Relaxed structures: AlB2

The amount of Au in AlB2 was varied, by putting it in place of one Al atom in cells of 72, 48 and 24 atoms. In each cell the atoms and the lattice relaxed.

AlB2 (P6/mmm), relaxed in SOGGA (VASP):
{"group": "P6/mmm", "cell": {"a": 2.998, "c": 3.25}, "sites": [["Al", "1a", 0, 0, 0], ["B", "2d", "1/3", "2/3", 0.5]]}

Au substituting for Al in AlB2 (P6/mmm), 4.17% Au, relaxed in r2SCAN (our DFT code):
{"group": "R-3m", "cell": {"a": 10.402, "c": 19.724}, "sites": [["Al", "3b", 0, 0, 0.5], ["Al", "6c", 0, 0, 0.1693], ["Al", "6c", 0, 0, 0.3344], ["Al", "9d", 0, 0.5, 0.5], ["Al", "9e", 0, 0.5, 0], ["Al", "18h", 0.0001, 0.5001, 0.3328], ["Al", "18h", 0.0011, 0.5005, 0.1658], ["Au", "3a", 0, 0, 0], ["B", "36i", 0, 0.1687, 0.0883], ["B", "36i", 0, 0.1664, 0.5829], ["B", "36i", 0, 0.3334, 0.0833], ["B", "36i", 0.0001, 0.1665, 0.251]]}

Au substituting for Al in AlB2 (P6/mmm), 4.17% Au, relaxed in PBEsol (our DFT code):
{"group": "R-3m", "cell": {"a": 10.42, "c": 19.68}, "sites": [["Al", "3b", 0, 0, 0.5], ["Al", "6c", 0, 0, 0.1689], ["Al", "6c", 0, 0, 0.3341], ["Al", "9d", 0, 0.5, 0.5], ["Al", "9e", 0, 0.5, 0], ["Al", "18h", 0.0001, 0.5001, 0.667], ["Al", "18h", 0.0009, 0.5005, 0.1659], ["Au", "3a", 0, 0, 0], ["B", "36i", 0, 0.1685, 0.0878], ["B", "36i", 0, 0.1665, 0.2508], ["B", "36i", 0, 0.1663, 0.583], ["B", "36i", 0, 0.3333, 0.0832]]}

Au substituting for Al in AlB2 (P6/mmm), 4.17% Au, relaxed in SOGGA (VASP):
{"group": "R-3m", "cell": {"a": 10.418, "c": 19.611}, "sites": [["Al", "3b", 0, 0, 0.5], ["Al", "6c", 0, 0, 0.1688], ["Al", "6c", 0, 0, 0.3339], ["Al", "9d", 0, 0.5, 0.5], ["Al", "9e", 0, 0.5, 0], ["Al", "18h", 0.0002, 0.5001, 0.667], ["Al", "18h", 0.001, 0.5005, 0.166], ["Au", "3a", 0, 0, 0], ["B", "36i", 0, 0.1684, 0.0875], ["B", "36i", 0, 0.1665, 0.2507], ["B", "36i", 0, 0.1663, 0.583], ["B", "36i", 0, 0.3333, 0.0832]]}

Au substituting for Al in AlB2 (P6/mmm), 4.17% Au, relaxed in HSE06 (our DFT code):
{"group": "R-3m", "cell": {"a": 10.4, "c": 19.712}, "sites": [["Al", "3b", 0, 0, 0.5], ["Al", "6c", 0, 0, 0.1692], ["Al", "6c", 0, 0, 0.3343], ["Al", "9d", 0, 0.5, 0.5], ["Al", "9e", 0, 0.5, 0], ["Al", "18h", 0.0008, 0.5004, 0.6671], ["Al", "18h", 0.0009, 0.5004, 0.1658], ["Au", "3a", 0, 0, 0], ["B", "36i", 0, 0.1687, 0.088], ["B", "36i", 0, 0.3335, 0.0834], ["B", "36i", 0, 0.1665, 0.251], ["B", "36i", 0, 0.1663, 0.5829]]}

Au substituting for Al in AlB2 (P6/mmm), 6.25% Au, relaxed in r2SCAN (our DFT code):
{"group": "Fmmm", "cell": {"a": 10.429, "b": 12.019, "c": 13.193}, "sites": [["Al", "4b", 0, 0, 0.5], ["Al", "8c", 0, 0.25, 0.25], ["Al", "8h", 0, 0.2482, 0.5], ["Al", "8i", 0, 0, 0.2533], ["Al", "16k", 0.25, 0.125, 0.25], ["Al", "16o", 0.2493, 0.1249, 0.5], ["Au", "4a", 0, 0, 0], ["B", "16n", 0.167, 0, 0.3761], ["B", "16n", 0.1686, 0, 0.1317], ["B", "32p", 0.0831, 0.1249, 0.3752], ["B", "32p", 0.0841, 0.1264, 0.1319], ["B", "32p", 0.1663, 0.2497, 0.125]]}

Au substituting for Al in AlB2 (P6/mmm), 6.25% Au, relaxed in PBEsol (our DFT code):
{"group": "Fmmm", "cell": {"a": 10.44, "b": 12.032, "c": 13.156}, "sites": [["Al", "4b", 0, 0, 0.5], ["Al", "8c", 0, 0.25, 0.25], ["Al", "8h", 0, 0.2487, 0.5], ["Al", "8i", 0, 0, 0.2529], ["Al", "16k", 0.25, 0.1251, 0.25], ["Al", "16o", 0.2498, 0.1248, 0.5], ["Au", "4a", 0, 0, 0], ["B", "16n", 0.1669, 0, 0.376], ["B", "16n", 0.1685, 0, 0.1312], ["B", "32p", 0.0831, 0.1249, 0.3751], ["B", "32p", 0.084, 0.1262, 0.1312], ["B", "32p", 0.1663, 0.2497, 0.1249]]}

Au substituting for Al in AlB2 (P6/mmm), 6.25% Au, relaxed in SOGGA (VASP):
{"group": "Fmmm", "cell": {"a": 10.438, "b": 12.034, "c": 13.103}, "sites": [["Al", "4b", 0, 0, 0.5], ["Al", "8c", 0, 0.25, 0.25], ["Al", "8h", 0, 0.2487, 0.5], ["Al", "8i", 0, 0, 0.2528], ["Al", "16k", 0.25, 0.1251, 0.25], ["Al", "16o", 0.2498, 0.1248, 0.5], ["Au", "4a", 0, 0, 0], ["B", "16n", 0.1669, 0, 0.3759], ["B", "16n", 0.1685, 0, 0.1308], ["B", "32p", 0.0831, 0.1249, 0.3751], ["B", "32p", 0.084, 0.1262, 0.1309], ["B", "32p", 0.1663, 0.2497, 0.1248]]}

Au substituting for Al in AlB2 (P6/mmm), 6.25% Au, relaxed in HSE06 (our DFT code):
{"group": "Fmmm", "cell": {"a": 10.43, "b": 12.017, "c": 13.168}, "sites": [["Al", "4b", 0, 0, 0.5], ["Al", "8c", 0, 0.25, 0.25], ["Al", "8h", 0, 0.2487, 0.5], ["Al", "8i", 0, 0, 0.2532], ["Al", "16k", 0.25, 0.1249, 0.25], ["Al", "16o", 0.2499, 0.1246, 0], ["Au", "4a", 0, 0, 0], ["B", "16n", 0.167, 0, 0.3758], ["B", "16n", 0.1687, 0, 0.1314], ["B", "32p", 0.083, 0.1248, 0.3752], ["B", "32p", 0.0841, 0.1264, 0.1315], ["B", "32p", 0.1664, 0.2498, 0.1251]]}

Au substituting for Al in AlB2 (P6/mmm), 12.5% Au, relaxed in r2SCAN (our DFT code):
{"group": "P6/mmm", "cell": {"a": 6.041, "c": 6.682}, "sites": [["Al", "1b", 0, 0, 0.5], ["Al", "3f", 0, 0.5, 0], ["Al", "3g", 0, 0.5, 0.5], ["Au", "1a", 0, 0, 0], ["B", "4h", "1/3", "2/3", 0.2506], ["B", "12o", 0.1676, 0.3353, 0.2642]]}

Au substituting for Al in AlB2 (P6/mmm), 12.5% Au, relaxed in PBEsol (our DFT code):
{"group": "P6/mmm", "cell": {"a": 6.045, "c": 6.649}, "sites": [["Al", "1b", 0, 0, 0.5], ["Al", "3f", 0, 0.5, 0], ["Al", "3g", 0, 0.5, 0.5], ["Au", "1a", 0, 0, 0], ["B", "4h", "1/3", "2/3", 0.2503], ["B", "12o", 0.1675, 0.335, 0.2629]]}

Au substituting for Al in AlB2 (P6/mmm), 12.5% Au, relaxed in SOGGA (VASP):
{"group": "P6/mmm", "cell": {"a": 6.046, "c": 6.613}, "sites": [["Al", "1b", 0, 0, 0.5], ["Al", "3f", 0, 0.5, 0], ["Al", "3g", 0, 0.5, 0.5], ["Au", "1a", 0, 0, 0], ["B", "4h", "1/3", "2/3", 0.2498], ["B", "12o", 0.1675, 0.335, 0.2622]]}

Au substituting for Al in AlB2 (P6/mmm), 12.5% Au, relaxed in HSE06 (our DFT code):
{"group": "P6/mmm", "cell": {"a": 6.041, "c": 6.664}, "sites": [["Al", "1b", 0, 0, 0.5], ["Al", "3f", 0, 0.5, 0], ["Al", "3g", 0, 0.5, 0.5], ["Au", "1a", 0, 0, 0], ["B", "4h", "1/3", "2/3", 0.2514], ["B", "12o", 0.1676, 0.3352, 0.2634]]}
